Monoclinic Cu2Sn2As3Sb from first principles

Cu2Sn2As3Sb was derived from Zn2Sn2P3Sb (C2) by replacing Zn by Cu, then replacing P by As.

How was it computed?
We optimised the atoms and lattice with plane-wave r2SCAN in VASP, keeping the symmetry. We then ran the hybrid HSE06 (VASP) on the result. For comparison we relaxed it with PBEsol (VASP) and the machine-learned potential PET-OMat-S.

Computing times, on virtual CPUs of a shared AMD EPYC server
Method | k-points | One run
r2SCAN (VASP) | 8×8×8 | not given
r2SCAN (GPAW) | 8×8×8 | 11 min on 8 CPUs
PBEsol (VASP) | 8×8×8 | not given
HSE06 (VASP) | 6×6×6 | not given
PET-OMat-S | n/a | under 1 s on 1 CPU
One run is the wall time to compute the 8-atom cell from scratch, at fixed geometry with those k-points, plus any analysis of its bands, orbitals and charges, which differs between methods. HSE06 (VASP) takes its exact exchange from every second k-point along each axis.

HSE06 tends to make a metal's bands too wide and its moments too large, so a GGA is often nearer to measurement. The density of states is a broadened average over interpolated bands, and can be 20% or more from the value at the Fermi level itself. The k-mesh alone can make changes of about 3% in the density of states, so its trend here is hardly resolved.

What does the calculation predict?
Property | Method and value
Formation energy (eV/atom) | r2SCAN gives −0.017, PBEsol gives 0.042, PET-OMat-S gives 0.011
Volume per atom (Å³) | r2SCAN gives 25.10, PBEsol gives 24.76, PET-OMat-S gives 25.93
Bulk modulus (GPa) | PET-OMat-S gives 55
Density of states within 0.4 eV of E_F (states/eV per atom) | r2SCAN gives 0.42, HSE06 gives 0.35, PBEsol gives 0.42

It has no band gap in r2SCAN. It has none in HSE06 either.

What is known of its stability?
At 0 K, PET-OMat-S finds no imaginary vibration in a supercell of 64 atoms.

Where are the atoms?
The crystal is monoclinic (C2). Its primitive cell in POSCAR format:
Cu2Sn2As3Sb
1.0
6.4763 -2.9375 0.0922
6.4763 2.9375 0.0922
-2.5174 0 5.2426
As Cu Sn Sb
3 2 2 1
Direct
0.1856 0.8144 0.5
0.9715 0.5242 0.7889
0.4758 0.0285 0.2111
0.1344 0.1318 0.8629
0.8682 0.8656 0.1371
0.5998 0.6593 0.3865
0.3407 0.4002 0.6135
0.7821 0.2179 0